Magnetic moments of AgCo2BiO4 (P4/nmm)

The starting structure is that of LiPd2BiO4 (P4/nmm), with Pd replaced by Co, and Li replaced by Ag.

Method
VASP relaxed the atoms and the lattice in PBE+U, with PBE PAW potentials (O, Co, Ag, Bi), a 520 eV cutoff, Gaussian smearing of 0.05 eV, U = 3.32 eV on Co d and 3×3×4 k-points along the computed cell's own vectors. r2SCAN was run once at that geometry, with no U, from the same starting spins. The spins are collinear and spin–orbit coupling is left out, so no moment has an orbital part. An atom's moment is the part within a sphere round it, so the atoms' moments needn't add up to the cell's. In a test, such moments on V to Ni lay typically 0.2 to 0.4 μB from measured ordered moments. In a test, a search of spin orders like the one below ended with antiparallel spins for three in four known antiferromagnets, and with parallel ones for seven in eight ferromagnets.

Computing times, on virtual CPUs of a shared server
Method | k-points | Work | Runs | Total CPU time
PBE+U (VASP) | 3×3×4 | 1 cell of 16 atoms, relaxed | 15 | 11 h
r2SCAN (VASP) | 3×3×4 | 1 cell of 16 atoms, fixed geometry | 1 | 27 min
A total includes any relaxation, mostly from another method's geometry, and further runs for band edges, spin states, other properties or references, whose cells and meshes can differ.

The PBE+U formation energy is against the pure elements, each relaxed by the same method but with no U on Co. It includes the fitted corrections of Wang et al. (2021) that the Materials Project uses: −0.687 eV for each O and −1.638 eV for each Co. In a test on known compounds, such values lay typically 0.05 eV per atom from measured enthalpies, and over 0.18 in one case of ten. It doesn't show whether the crystal is stable against other compounds.

Structure
The crystal is tetragonal (P4/nmm). Its 16-atom cell in JSON:
{"lattice_angstrom": [[7.2866, 0.0, 0.0], [0.0, 7.2866, 0.0], [0.0, 0.0, 4.7482]], "species": ["O", "O", "O", "O", "O", "O", "O", "O", "Co", "Co", "Co", "Co", "Ag", "Ag", "Bi", "Bi"], "fractional": [[0.2412, 0.0, 0.8326], [0.0, 0.7588, 0.1674], [0.7588, 0.0, 0.8326], [0.2588, 0.5, 0.1674], [0.0, 0.2412, 0.1674], [0.5, 0.2588, 0.8326], [0.7412, 0.5, 0.1674], [0.5, 0.7412, 0.8326], [0.25, 0.25, 0.0], [0.25, 0.75, 0.0], [0.75, 0.75, 0.0], [0.75, 0.25, 0.0], [0.0, 0.0, 0.5], [0.5, 0.5, 0.5], [0.0, 0.5, 0.4077], [0.5, 0.0, 0.5923]]}

Spin moments in μB, in the same order of atoms:
PBE+U: 0.00 0.00 0.00 0.00 0.00 0.00 0.00 0.00 2.63 −2.63 2.63 −2.63 0.00 0.00 0.00 0.00
r2SCAN: 0.00 0.00 0.00 0.00 0.00 0.00 0.00 0.00 2.55 −2.55 2.55 −2.55 0.00 0.00 0.00 0.00

Results
Net spin moment of the 16-atom cell: PBE+U gives 0.00 μB, r2SCAN gives 0.03 μB
Formation energy: PBE+U gives −1.091 eV/atom
Volume: PBE+U gives 15.76 Å³ per atom

In PBE+U the state given has antiparallel spins that cancel, and a gap at the computed k-points. Its spins started with sizes of 4 μB on Co. The crystal was first relaxed from a start with parallel spins, and two other patterns of signs were then tried at that geometry. The lower lay 69 meV per atom of Co below the first state, so it was relaxed in its turn and is the one given. The first had parallel spins, with a net moment of 12.00 μB for this cell. An order that wasn't tried may lie lower. The relaxation kept the symmetry of the atoms and their starting spins. Any distortions of under 0.02 Å were then averaged out.